Crystal record: Li3Au4Zn (P4/mmm)

Li3Au4Zn was built from Mg3Au4Zn (P4/mmm) by replacing Mg by Li.

How was it computed?
r2SCAN: meta-GGA DFT (our DFT code), gave the structure
PBEsol: plane-wave DFT (our DFT code), relaxed for itself
PET-MAD-S 1.6: machine-learned potential, relaxed for itself
GAM: plane-wave DFT (VASP), relaxed for itself

Computing times, on virtual CPUs of a shared AMD EPYC server
Method | k-points | One run
r2SCAN (our DFT code) | 12×12×3 | 45 s on 1 CPU
r2SCAN (VASP) | 12×12×3 | not given
PBEsol (our DFT code) | 12×12×3 | 33 s on 1 CPU
GAM (VASP) | 12×12×3 | not given
rSCAN (VASP) | 12×12×3 | not given
HSE06 (our DFT code) | 10×10×3 | 32 s on 6 CPUs
PET-MAD-S 1.6 | n/a | under 1 s on 1 CPU
One run is the wall time to compute the 8-atom cell from scratch, at fixed geometry with those k-points, plus any analysis of its bands, orbitals and charges, which differs between methods.

GAM is a nonseparable gradient functional of the Minnesota family, made for molecules, including those with transition metals. The density of states is a broadened average over interpolated bands, and can be 20% or more from the value at the Fermi level itself.

Where are the atoms?
The crystal is tetragonal (P4/mmm). Its primitive cell in extended XYZ format, in Å:
8
Lattice="3.2006 0 0 0 3.2006 0 0 0 11.7081" pbc="T T T"
Li 0 0 0
Li 0 0 2.903
Li 0 0 8.805
Zn 0 0 5.854
Au 1.6 1.6 1.446
Au 1.6 1.6 10.262
Au 1.6 1.6 4.352
Au 1.6 1.6 7.356

What is known of its stability?
At 0 K, PBEsol finds an imaginary vibration in a supercell of 256 atoms, which may only come from too few k-points.

What does the calculation predict?
Formation energy (eV/atom): r2SCAN gives −0.464, PBEsol gives −0.444, PET-MAD-S 1.6 gives −0.471, GAM gives −0.287
Volume per atom (Å³): r2SCAN gives 14.99, PBEsol gives 14.57, PET-MAD-S 1.6 gives 15.14, GAM gives 16.79
Bulk modulus (GPa): PBEsol gives 86
Density of states at E_F (states/eV per atom): r2SCAN gives 0.25, PBEsol gives 0.26, GAM gives 0.26
Highest phonon at Γ (cm⁻¹): PBEsol gives 424, PET-MAD-S 1.6 gives 416

It has no band gap in r2SCAN. It has none in HSE06 either.